Crystal record: Pt2Ag3 (P42/m)

The starting structure is a calculated one from the Alexandria database (agm003206517).

The geometry is from r2SCAN (our DFT code, 500 eV cutoff) under symmetry constraints. Single-point runs followed with the hybrid HSE06 (our DFT code). Values from PBEsol (our DFT code) and the machine-learned potential SevenNet-0 follow a separate relaxation.

Computing times, on virtual CPUs of a shared Intel Xeon server
Method | k-points | One run
r2SCAN (our DFT code) | 5×5×7 | 1.7 min on 1 CPU
r2SCAN (VASP) | 5×5×7 | not given
PBEsol (our DFT code) | 5×5×7 | 36 s on 1 CPU
r2SCAN+SOC (our DFT code) | 5×5×7 | 1.7 min on 2 CPUs
HSE06 (our DFT code) | 5×5×7 | 84 s on 6 CPUs
SevenNet-0 | n/a | under 1 s on 1 CPU
One run is the wall time to compute the 10-atom cell from scratch, at fixed geometry with those k-points, plus any analysis of its bands, orbitals and charges, which differs between methods.

HSE06 tends to make a metal's bands too wide and its moments too large, so a GGA is often nearer to measurement. The density of states is a broadened average over interpolated bands, and can be 20% or more from the value at the Fermi level itself.

The crystal is tetragonal (P42/m). Its primitive cell in POSCAR format:
Pt2Ag3
1.0
6.3691 0 0
0 6.3691 0
0 0 4.0342
Ag Pt
6 4
Direct
0 0.5 0
0.5 0 0.5
0.4031 0.7054 0
0.5969 0.2946 0
0.2946 0.4031 0.5
0.7054 0.5969 0.5
0.1893 0.097 0
0.8107 0.903 0
0.903 0.1893 0.5
0.097 0.8107 0.5

Property | r2SCAN | HSE06 | PBEsol | SevenNet-0
Formation energy (eV/atom) | −0.008 | n/a | 0.019 | 0.052
Volume per atom (Å³) | 16.36 | n/a | 15.90 | 17.02
Bulk modulus (GPa) | n/a | n/a | 169 | 126
Density of states at E_F (states/eV per atom) | 0.45 | 0.35 | 0.51 | n/a
Shear modulus (GPa) | n/a | n/a | 53 | 26
Debye temperature from elasticity (K) | n/a | n/a | 250 | 178
Highest phonon at Γ (cm⁻¹) | n/a | n/a | 190 | 159

It has no band gap in r2SCAN, and the states at the Fermi level are mainly Pt d. It has none in HSE06 either.

At 0 K, PBEsol finds no imaginary vibration at the zone centre.